Relaxed structures: Th2SbO2I

In Th2SbO2I, one I atom in 4 was replaced by Cl, Se or Te. All runs used one cell of 24 atoms, in which the atoms and the lattice relaxed.

Cl substituting for I in Th2SbO2I (P4mm), 1 in 4, relaxed in PBEsol:
{"group": "I4mm", "cell": {"a": 8.224, "c": 14.935}, "sites": [["Cl", "2a", 0, 0, 0.5897], ["I", "2a", 0, 0, 0.064], ["I", "4b", 0, 0.5, 0.0641], ["O", "8d", 0, 0.2502, 0.2415], ["O", "8d", 0, 0.2511, 0.7444], ["Sb", "8c", 0.2467, 0.2467, 0.4332], ["Th", "2a", 0, 0, 0.3379], ["Th", "2a", 0, 0, 0.8418], ["Th", "4b", 0, 0.5, 0.3395], ["Th", "8c", 0.2479, 0.2479, 0.6708]]}

Cl substituting for I in Th2SbO2I (P4mm), 1 in 4, relaxed in r2SCAN:
{"group": "I4mm", "cell": {"a": 8.32, "c": 15.373}, "sites": [["Cl", "2a", 0, 0, 0.5927], ["I", "2a", 0, 0, 0.0665], ["I", "4b", 0, 0.5, 0.067], ["O", "8d", 0, 0.2502, 0.2403], ["O", "8d", 0, 0.2512, 0.7437], ["Sb", "8c", 0.2464, 0.2464, 0.4282], ["Th", "2a", 0, 0, 0.3373], ["Th", "2a", 0, 0, 0.8425], ["Th", "4b", 0, 0.5, 0.3397], ["Th", "8c", 0.2478, 0.2478, 0.6747]]}

Se substituting for I in Th2SbO2I (P4mm), 1 in 4, relaxed in PBEsol:
{"group": "I4mm", "cell": {"a": 8.192, "c": 14.996}, "sites": [["I", "2a", 0, 0, 0.0639], ["I", "4b", 0, 0.5, 0.0635], ["O", "8d", 0, 0.2514, 0.2429], ["O", "8d", 0, 0.2532, 0.7472], ["Sb", "8c", 0.2477, 0.2477, 0.4356], ["Se", "2a", 0, 0, 0.5786], ["Th", "2a", 0, 0, 0.337], ["Th", "2a", 0, 0, 0.8391], ["Th", "4b", 0, 0.5, 0.3375], ["Th", "8c", 0.2452, 0.2452, 0.6691]]}

Se substituting for I in Th2SbO2I (P4mm), 1 in 4, relaxed in r2SCAN:
{"group": "I4mm", "cell": {"a": 8.254, "c": 15.623}, "sites": [["I", "2a", 0, 0, 0.067], ["I", "4b", 0, 0.5, 0.0673], ["O", "8d", 0, 0.2511, 0.241], ["O", "8d", 0, 0.2551, 0.7476], ["Sb", "8c", 0.2462, 0.2462, 0.4305], ["Se", "2a", 0, 0, 0.5892], ["Th", "2a", 0, 0, 0.3317], ["Th", "2a", 0, 0, 0.8392], ["Th", "4b", 0, 0.5, 0.3364], ["Th", "8c", 0.2442, 0.2442, 0.6722]]}

Te substituting for I in Th2SbO2I (P4mm), 1 in 4, relaxed in PBEsol:
{"group": "I4mm", "cell": {"a": 8.216, "c": 15.067}, "sites": [["I", "2a", 0, 0, 0.0656], ["I", "4b", 0, 0.5, 0.0646], ["O", "8d", 0, 0.2513, 0.7464], ["O", "8d", 0, 0.2518, 0.2447], ["Sb", "8c", 0.2499, 0.2499, 0.935], ["Te", "2a", 0, 0, 0.5631], ["Th", "2a", 0, 0, 0.3399], ["Th", "2a", 0, 0, 0.838], ["Th", "4b", 0, 0.5, 0.338], ["Th", "8c", 0.2477, 0.2477, 0.671]]}

Te substituting for I in Th2SbO2I (P4mm), 1 in 4, relaxed in r2SCAN:
{"group": "I4mm", "cell": {"a": 8.294, "c": 15.641}, "sites": [["I", "2a", 0, 0, 0.0699], ["I", "4b", 0, 0.5, 0.0687], ["O", "8d", 0, 0.252, 0.7458], ["O", "8d", 0, 0.252, 0.2439], ["Sb", "8c", 0.2497, 0.2497, 0.9293], ["Te", "2a", 0, 0, 0.5686], ["Th", "2a", 0, 0, 0.3395], ["Th", "2a", 0, 0, 0.8372], ["Th", "4b", 0, 0.5, 0.3365], ["Th", "8c", 0.2473, 0.2473, 0.6747]]}
